Relaxed structures: La2YLuO6

In La2YLuO6, every Y atom was replaced by Al or Sc. Each began in the structure of La2YLuO6, and the atoms and the lattice relaxed within its symmetry.

La2YLuO6 (Pm), relaxed in PBEsol (VASP):
{"group": "Pm", "cell": {"a": 5.828, "b": 3.745, "c": 6.589, "beta": 90.64}, "sites": [["La", "1a", 0.7567, 0, 0.3497], ["La", "1b", 0.2403, 0.5, 0.1484], ["Lu", "1b", 0.7462, 0.5, 0.8253], ["O", "1a", 0.0174, 0, 0.9685], ["O", "1a", 0.34, 0, 0.3447], ["O", "1a", 0.6407, 0, 0.6818], ["O", "1b", 0.3647, 0.5, 0.8209], ["O", "1b", 0.6642, 0.5, 0.1512], ["O", "1b", 0.9826, 0.5, 0.5353], ["Y", "1a", 0.2472, 0, 0.6742]]}

La2AlLuO6 (Pm), relaxed in PBEsol (VASP):
{"group": "Pm", "cell": {"a": 5.847, "b": 3.843, "c": 7.726, "beta": 110.57}, "sites": [["Al", "1a", 0.2341, 0, 0.3287], ["La", "1a", 0.7995, 0, 0.8259], ["La", "1b", 0.7094, 0.5, 0.2189], ["Lu", "1b", 0.2663, 0.5, 0.6591], ["O", "1a", 0.374, 0, 0.5944], ["O", "1a", 0.4883, 0, 0.2549], ["O", "1a", 0.9307, 0, 0.1463], ["O", "1b", 0.1674, 0.5, 0.3628], ["O", "1b", 0.5877, 0.5, 0.8991], ["O", "1b", 0.9425, 0.5, 0.7098]]}

La2ScLuO6 (Pm), held on the lattice of La2YLuO6, relaxed in PBEsol (VASP):
{"group": "Pm", "cell": {"a": 5.828, "b": 3.745, "c": 6.588, "beta": 90.63}, "sites": [["La", "1a", 0.7591, 0, 0.3607], ["La", "1b", 0.2467, 0.5, 0.1449], ["Lu", "1b", 0.7518, 0.5, 0.8219], ["O", "1a", 0.0382, 0, 0.9555], ["O", "1a", 0.3274, 0, 0.3645], ["O", "1a", 0.6314, 0, 0.6922], ["O", "1b", 0.357, 0.5, 0.8025], ["O", "1b", 0.6598, 0.5, 0.1472], ["O", "1b", 0.9572, 0.5, 0.5288], ["Sc", "1a", 0.2713, 0, 0.6819]]}
